Crystal record: SmNiO3 (Pnma)

The starting structure is Materials Project mp-22495.

Method
VASP relaxed the atoms and the lattice in PBE+U, with PBE PAW potentials (O, Ni_pv, Sm_3), a 520 eV cutoff, Gaussian smearing of 0.05 eV, U = 6.2 eV on Ni d and 4×3×4 k-points along the computed cell's own vectors. r2SCAN was run once at that geometry, with no U, from the same starting spins. The spins are collinear and spin–orbit coupling is left out, so no moment has an orbital part. An atom's moment is the part within a sphere round it, so the atoms' moments needn't add up to the cell's. In a test, such moments on V to Ni lay typically 0.2 to 0.4 μB from measured ordered moments. In a test, a search of spin orders like the one below ended with antiparallel spins for three in four known antiferromagnets, and with parallel ones for seven in eight ferromagnets.

Computing times, on virtual CPUs of a shared Intel Xeon server
Method | k-points | Work | Runs | Total CPU time
PBE+U (VASP) | 4×3×4 | 1 cell of 20 atoms, relaxed | 12 | 7.9 h
r2SCAN (VASP) | 4×3×4 | 1 cell of 20 atoms, fixed geometry | 1 | 37 min
A total includes any relaxation, mostly from another method's geometry, and further runs for band edges, spin states, other properties or references, whose cells and meshes can differ.

The 4f electrons of Sm are frozen in the core, as in Sm³⁺, so no computed moment includes theirs. By Hund's rules the free ion has 0.71 μB, from spin and orbit together, and a crystal's field can lower that. In a metal, r2SCAN tends to overstate moments. The PBE+U formation energy is against the pure elements, each relaxed by the same method but with no U on Ni. It includes the fitted corrections of Wang et al. (2021) that the Materials Project uses: −0.687 eV for each O and −2.541 eV for each Ni. In a test on known compounds, such values lay typically 0.05 eV per atom from measured enthalpies, and over 0.18 in one case of ten. It doesn't show whether the crystal is stable against other compounds.

Results
Net spin moment of the 20-atom cell, without the 4f electrons of Sm: PBE+U gives 4.00 μB, r2SCAN gives 4.00 μB
Formation energy: PBE+U gives −2.469 eV/atom
Volume: PBE+U gives 11.36 Å³ per atom

In PBE+U the state given has parallel spins, and no gap or one of under 0.1 eV. Its spins started with sizes of 1 μB on Ni. The crystal was first relaxed from a start with parallel spins, and two other patterns of signs were then tried at that geometry. The first state is the one given. The nearest other had antiparallel spins that cancel, and lay 103 meV per atom of Ni above it. An order that wasn't tried may lie lower. The relaxation kept the symmetry of the atoms and their starting spins. Any distortions of under 0.02 Å were then averaged out.

Structure
The crystal is orthorhombic, Pnma (No. 62), with a = 5.577 Å, b = 7.637 Å, c = 5.334 Å. These and the sites are of the conventional cell, and the computed one has 20 atoms.

Element | Site | Position | Spin moment in PBE+U, without the 4f electrons of Sm (μB) | Spin moment in r2SCAN, without the 4f electrons of Sm (μB)
O | 8d | 0.2984, 0.0467, 0.2964 | −0.12 | −0.01
O | 4c | 0.0211, 3/4, 0.4113 | −0.12 | 0.00
Ni | 4b | 0, 0, 1/2 | 1.41 | 1.01
Sm | 4c | 0.0646, 1/4, 0.0158 | 0.01 | 0.01

Experiment
The measured lattice constant a is 5.4247 Å (Crystallography Open Database entry 1532276, 2001; one of 2 reports), while PBE+U gives 5.577 Å. The measured lattice constant b is 7.5675 Å (Lacorre et al., 1991; one of 2 reports), while PBE+U gives 7.637 Å. The measured lattice constant c is 5.3283 Å (Lacorre et al., 1991; one of 2 reports), while PBE+U gives 5.334 Å.